Monoclinic NaLi2Ta3O6 from first principles

NaLi2Ta3O6 was derived from LiNbO2 (R3m) by replacing 33.3% of the Li by Na in an ordered pattern, then replacing Nb by Ta.

The geometry is from r2SCAN (our DFT code, 500 eV cutoff) under symmetry constraints. Values from the hybrid HSE06 (VASP) and PBEsol (our DFT code) follow a separate relaxation.

Computing times, on virtual CPUs of a shared AMD EPYC server
Method | k-points | One run
r2SCAN (our DFT code) | 6×6×5 | 77 s on 1 CPU
PBEsol (our DFT code) | 6×6×5 | 54 s on 1 CPU
r2SCAN+rVV10 (our DFT code) | 6×6×5 | 42 s on 1 CPU
Hartree-Fock (VASP) | 4×4×3 | not given
HSE06 (VASP) | 3×3×3 | not given
One run is the wall time to compute the 12-atom cell from scratch, at fixed geometry with those k-points, plus any analysis of its bands, orbitals and charges, which differs between methods. Semilocal runs correct the energies, forces and stresses of HSE06 (VASP) for a coarse k-mesh, and a single run's time leaves them out.

The HSE06 k-mesh is coarse, which can put its gap about 0.05 eV off.

Band gap (eV): r2SCAN gives 2.08, HSE06 gives 2.64, PBEsol gives 1.78
Formation energy (eV/atom): r2SCAN gives −2.488, HSE06 gives −2.395, PBEsol gives −2.363
Volume per atom (Å³): r2SCAN gives 10.11, HSE06 gives 10.10, PBEsol gives 10.06
Mean static permittivity: PBEsol gives 14.0
Bulk modulus (GPa): PBEsol gives 163
Harmonic-mean hole mass (m_e): r2SCAN gives 0.73, HSE06 gives 0.67, PBEsol gives 0.70

In r2SCAN the gap is indirect; the valence edge is mainly Ta d and O p; the conduction edge is mainly Ta d. Hartree-Fock typically makes a semiconductor's gap 5.9 eV too wide. Hartree-Fock in the program VASP disagrees on the band gap, giving 8.50 eV.

At 0 K, r2SCAN finds no imaginary vibration at the zone centre.

data_NaLi2Ta3O6
_symmetry_space_group_name_H-M 'Cm'
_symmetry_Int_Tables_number 8
_cell_length_a 5.032
_cell_length_b 8.716
_cell_length_c 5.783
_cell_angle_alpha 90
_cell_angle_beta 106.83
_cell_angle_gamma 90
loop_
_atom_site_label
_atom_site_fract_x
_atom_site_fract_y
_atom_site_fract_z
Na1 0.0015 0 0.0044
Li1 0.499 0.1668 0.9975
O1 0.43 0 0.2743
O2 0.4224 0.3306 0.2743
O3 0.0894 0.1712 0.7557
O4 0.5767 0 0.7558
Ta1 0.1716 0.3335 0.514
Ta2 0.1714 0 0.515